HfNb2TiN2 (Pm)

HfNb2TiN2 was derived from HfZr2TiN2 (Pm; itself made from Hf2N by substitution) by replacing Zr by Nb.

How was it computed?
The DFT code relaxed the cell in r2SCAN, with the DFT code's soft PAW datasets, plane waves to 500 eV, Gaussian smearing of 0.1 eV. A copy was also relaxed with the hybrid HSE06.

Computing times, on virtual CPUs of a shared AMD EPYC server
Method | k-points | One run
r2SCAN | 7×12×7 | 85 s on 1 CPU
r2SCAN+SOC | 7×12×7 | 2.7 min on 2 CPUs
HSE06 | 6×10×6 | 2 min on 4 CPUs
One run is the wall time to compute the 6-atom cell from scratch, at fixed geometry with those k-points, plus any analysis of its bands, orbitals and charges, which differs between methods.

The plasma energy is the unscreened one, from the bands' slopes on the Fermi surface, which was sampled on a fine grid of its own, and not on the k-mesh. It is not the plasmon's energy, which is shifted by transitions between bands. Among metals that have been measured, Drude fits to optical data mostly come within 10% of such values for simple and noble metals. They are up to about 40% lower for transition metals and their compounds, and lower still for strongly correlated ones. The mean over directions is a root mean square. Spin-orbit coupling can matter with Hf: in tests on metals with 5d elements, it lowered the plasma energy by 5% typically and 17% at most. The resistivity is only the part that phonons cause in a perfect, ordered crystal, by the Boltzmann equation with harmonic phonons and no thermal expansion. In tests, half of 74 compounds measured 1.1 to 2 times r2SCAN's value, or 1.2 to 2.1 times PBEsol's, in part from their defects. A quarter measured more, carbides often several times as much, and a few about a third less than was computed. Spin-orbit coupling is left out, and can matter with Hf: in tests with Ta, W, Re, Ir and Pt, leaving it out put the resistivity 4 to 36% low. The mean over directions is the inverse of the mean conductivity, and is near a polycrystal's value. HSE06 tends to make a metal's bands too wide and its moments too large, so a GGA is often nearer to measurement.

What does the calculation predict?
Method | Formation energy (eV/atom) | Volume per atom (Å³) | Resistivity from phonons at 300 K (mean over directions), in μΩ cm | Drude plasma energy (mean over directions), in eV
r2SCAN | −1.229 | 13.57 | 43.0 | 2.88
HSE06 | −1.202 | 13.40 | n/a | n/a

It has no band gap in r2SCAN, and the states at the Fermi level are mainly Nb d and Ti d. It has none in HSE06 either.

What is known of its stability?
At 0 K, r2SCAN finds no imaginary vibration in a supercell of 96 atoms.

Where are the atoms?
{"space_group": "Pm (No. 6)", "abc_angstrom": [4.919, 3.046, 5.435], "angles": [90, 91.43, 90], "sites": [["N", "1a", 0.0032, 0, 0.0077], ["N", "1b", 0.4928, 0.5, 0.4885], ["Ti", "1a", 0.2485, 0, 0.3431], ["Nb", "1a", 0.7528, 0, 0.657], ["Nb", "1b", 0.747, 0.5, 0.1643], ["Hf", "1b", 0.2557, 0.5, 0.8394]]}